Crystal record: In2Ag3Sn2 (C2/m)

This crystal was derived from In2Cu3Sn2 (C2/m; itself made from In by substitution) by replacing Cu by Ag.

VASP relaxed the cell in PBE, with PBE PAW potentials (Ag, In_d, Sn_d), a 500 eV cutoff, Gaussian smearing of 0.1 eV. A copy was also relaxed with the machine-learned potential PET-OMat-S.

Computing times, on virtual CPUs of a shared server
Method | k-points | One run
PBE (VASP) | 13×13×3 | 3.4 min on 8 CPUs
PET-OMat-S | n/a | under 1 s on 1 CPU
One run is the wall time to compute the 7-atom cell from scratch, at fixed geometry with those k-points, plus any analysis of its bands, orbitals and charges, which differs between methods.

A machine-learned potential finds that this structure, once disturbed, distorts and gains at least 13 meV per atom. The relaxed crystal lies within 0.1 Å of the higher symmetry R-3m. In a test of crystals so near a higher symmetry, about one in twenty had stopped over 1 meV per atom short of its minimum. The density of states is a broadened average over interpolated bands, and can be 20% or more from the value at the Fermi level itself.

The crystal is monoclinic (C2/m). Its primitive cell in POSCAR format:
In2Ag3Sn2
1.0
2.9553 -1.7089 0.0717
2.9553 1.7089 0.0717
-2.3192 0 15.8308
Ag In Sn
3 2 2
Direct
0.0724 0.0724 0.2176
0.5 0.5 0.5
0.9276 0.9276 0.7824
0.6401 0.6401 0.9203
0.3599 0.3599 0.0797
0.7864 0.7864 0.3589
0.2136 0.2136 0.6411

Formation energy (eV/atom): PBE gives 0.031, PET-OMat-S gives 0.025
Volume per atom (Å³): PBE gives 22.92, PET-OMat-S gives 23.09
Bulk modulus (GPa): PET-OMat-S gives 47
Density of states at E_F (states/eV per atom): PBE gives 0.36

It has no band gap in PBE.

At 0 K, PET-OMat-S finds it unstable, with imaginary vibration in a supercell of 28 atoms (down to 36i cm⁻¹). In PBE it is unstable against its elements.